Relaxed structures: HfGeO4

In HfGeO4, one O atom in 16 was replaced by N, F or Cl. All runs used one cell of 24 atoms, in which the atoms and the lattice relaxed.

N substituting for O in HfGeO4 (I41/a), 1 in 16, spin-polarized, relaxed in PBEsol:
24
Lattice="-2.4376 2.4481 5.2679 2.4103 -2.4127 5.2389 4.8743 4.8871 0.0037" pbc="T T T"
Hf 2.448 2.444 0.02
O 1.303 1.56 1.741
O 3.565 3.293 1.763
Ge 0.024 2.414 2.65
O -0.852 1.118 3.507
O 4.02 1.124 3.479
N 0.833 3.793 3.53
O 5.692 3.785 3.485
O 1.561 1.177 4.367
O 3.25 3.759 4.381
Ge 2.411 -2.397 5.238
Ge 2.422 2.451 5.27
Hf 4.855 4.909 5.256
O -1.124 1.606 6.119
O 3.732 1.626 6.118
O 1.127 3.299 6.141
O 5.972 3.326 6.11
O 1.116 0.855 7.009
O 3.728 4.067 7.004
Hf -0.011 2.438 7.883
Hf 4.873 2.494 7.865
Ge 2.434 4.898 7.904
O 3.997 3.647 9.636
O 0.787 1.383 9.653

F substituting for O in HfGeO4 (I41/a), 1 in 16, relaxed in PBEsol:
24
Lattice="-2.491 2.4658 5.2492 2.4255 -2.4543 5.2132 4.9179 4.921 -0.0242" pbc="T T T"
Hf 2.468 2.503 0.042
O 1.451 1.576 1.709
O 3.602 3.334 1.756
Hf 2.471 4.916 2.625
O -0.923 1.011 3.527
O 4.047 1.141 3.459
O 5.768 3.758 3.493
F 0.828 3.986 3.505
O 3.236 3.742 4.344
O 1.563 1.12 4.37
Ge 2.417 2.427 5.233
Hf 4.834 4.953 5.207
O -1.222 1.612 6.105
O 3.761 1.617 6.106
O 1.125 3.332 6.061
O 6.149 3.423 6.152
O 0.95 0.898 6.925
O 3.748 4.059 6.972
Ge 2.282 -0.206 7.615
Hf -0.038 2.461 7.841
Ge 2.434 4.916 7.854
O 0.847 1.355 9.591
O 3.984 3.667 9.593
Ge -0.045 0.055 10.424

Cl substituting for O in HfGeO4 (I41/a), 1 in 16, relaxed in PBEsol:
24
Lattice="-2.5375 2.5528 5.3581 2.4817 -2.3704 5.2482 5.0059 4.9087 0.0593" pbc="T T T"
Hf 2.517 2.531 0.215
O 1.59 1.59 1.857
O 3.709 3.381 1.852
Hf 2.593 5.004 2.697
O -0.859 1.145 3.464
O 4.136 1.238 3.607
Cl 0.704 3.736 3.585
O 5.902 3.797 3.583
O 3.326 3.878 4.479
O 1.632 1.181 4.6
Hf -0.13 0.214 5.276
Ge 2.504 2.55 5.375
O -1.282 1.73 6.124
O 3.907 1.761 6.203
O 6.197 3.475 6.212
O 1.244 3.42 6.318
O 0.771 0.924 7.136
O 3.794 4.145 7.129
Ge 2.271 -0.181 7.328
Ge 2.519 5.034 8.049
Hf 0.035 2.588 8.066
O 4.082 3.767 9.754
O 0.783 1.626 9.887
Ge 4.919 5.112 10.548
